Relaxed structures: AgAuSn8

In AgAuSn8, every Sn atom was replaced by Ga, In or Bi. Each began in the structure of AgAuSn8, and the atoms and the lattice relaxed within its symmetry.

AgAuSn8 (C222), relaxed in BEEF-vdW (VASP):
{"group": "C222", "cell": {"a": 6.88, "b": 11.883, "c": 6.702}, "sites": [["Ag", "2a", 0, 0, 0], ["Au", "2c", 0, 0.5, 0.5], ["Sn", "8l", 0.163, 0.3715, 0.1639], ["Sn", "8l", 0.1653, 0.1285, 0.6617]]}

AgAuGa8 (C222), relaxed in PBEsol (VASP):
{"group": "C222", "cell": {"a": 5.715, "b": 11.776, "c": 5.401}, "sites": [["Ag", "2a", 0, 0, 0], ["Au", "2c", 0, 0.5, 0.5], ["Ga", "8l", 0.1783, 0.3549, 0.1778], ["Ga", "8l", 0.1783, 0.1453, 0.6771]]}

AgAuIn8 (C222), relaxed in r2SCAN (VASP):
{"group": "C222", "cell": {"a": 6.451, "b": 12.045, "c": 6.454}, "sites": [["Ag", "2b", 0, 0.5, 0], ["Au", "2d", 0, 0, 0.5], ["In", "8l", 0.1737, 0.1322, 0.8243], ["In", "8l", 0.175, 0.3677, 0.3258]]}

AgAuIn8 (C222), relaxed in PBEsol (VASP):
{"group": "C222", "cell": {"a": 6.436, "b": 11.82, "c": 6.394}, "sites": [["Ag", "2a", 0, 0, 0], ["Au", "2c", 0, 0.5, 0.5], ["In", "8l", 0.1699, 0.3679, 0.1729], ["In", "8l", 0.171, 0.1321, 0.6721]]}

AgAuBi8 (C222), unstable to distortion according to a learned potential, relaxed in PBEsol (VASP):
{"group": "C222", "cell": {"a": 6.613, "b": 13.037, "c": 6.738}, "sites": [["Ag", "2b", 0, 0.5, 0], ["Au", "2d", 0, 0, 0.5], ["Bi", "8l", 0.183, 0.1338, 0.8337], ["Bi", "8l", 0.1849, 0.3662, 0.3344]]}

AgAuBi8 (C222), unstable to distortion according to a learned potential, relaxed in BEEF-vdW (VASP):
{"group": "C222", "cell": {"a": 6.77, "b": 13.672, "c": 6.913}, "sites": [["Ag", "2b", 0, 0.5, 0], ["Au", "2d", 0, 0, 0.5], ["Bi", "8l", 0.1894, 0.1373, 0.8308], ["Bi", "8l", 0.1925, 0.3634, 0.3314]]}

AgAuBi8 (C222), held on the lattice of AgAuSn8, relaxed in r2SCAN (VASP):
{"group": "C222", "cell": {"a": 6.583, "b": 11.975, "c": 6.488}, "sites": [["Ag", "2a", 0, 0, 0], ["Au", "2c", 0, 0.5, 0.5], ["Bi", "8l", 0.1683, 0.3673, 0.1636], ["Bi", "8l", 0.1689, 0.1336, 0.6639]]}

AgAuBi8 (C222), held on the lattice of AgAuSn8, relaxed in PBEsol (VASP):
{"group": "C222", "cell": {"a": 6.558, "b": 11.765, "c": 6.447}, "sites": [["Ag", "2a", 0, 0, 0], ["Au", "2c", 0, 0.5, 0.5], ["Bi", "8l", 0.1627, 0.1325, 0.6673], ["Bi", "8l", 0.1634, 0.3682, 0.1666]]}
